Relaxed structures: TaNbS4

Biaxial strain was applied to TaNbS4 in the (0001) plane. Positive strain is tensile. The atoms and the rest of the lattice relaxed, so that the only stress is the imposed one.

TaNbS4 (P-6m2), +0.8% biaxial strain in the (0001) plane, relaxed in rVV10:
{"group": "P-6m2", "cell": {"a": 3.394, "c": 12.04}, "sites": [["Nb", "1a", 0, 0, 0], ["S", "2h", "1/3", "2/3", 0.1302], ["S", "2i", "2/3", "1/3", 0.37], ["Ta", "1b", 0, 0, 0.5]]}

TaNbS4 (P-6m2), +1.6% biaxial strain in the (0001) plane, relaxed in rVV10:
{"group": "P-6m2", "cell": {"a": 3.421, "c": 11.984}, "sites": [["Nb", "1a", 0, 0, 0], ["S", "2h", "1/3", "2/3", 0.1301], ["S", "2i", "2/3", "1/3", 0.3701], ["Ta", "1b", 0, 0, 0.5]]}

TaNbS4 (P-6m2), +2.4% biaxial strain in the (0001) plane, relaxed in rVV10:
{"group": "P-6m2", "cell": {"a": 3.448, "c": 11.927}, "sites": [["Nb", "1a", 0, 0, 0], ["S", "2h", "1/3", "2/3", 0.13], ["S", "2i", "2/3", "1/3", 0.3701], ["Ta", "1b", 0, 0, 0.5]]}

TaNbS4 (P-6m2), +2.4% biaxial strain in the (0001) plane, other dimensions held, relaxed in rVV10:
{"group": "P-6m2", "cell": {"a": 3.448, "c": 12.092}, "sites": [["Nb", "1a", 0, 0, 0], ["S", "2h", "1/3", "2/3", 0.1284], ["S", "2i", "2/3", "1/3", 0.3717], ["Ta", "1b", 0, 0, 0.5]]}
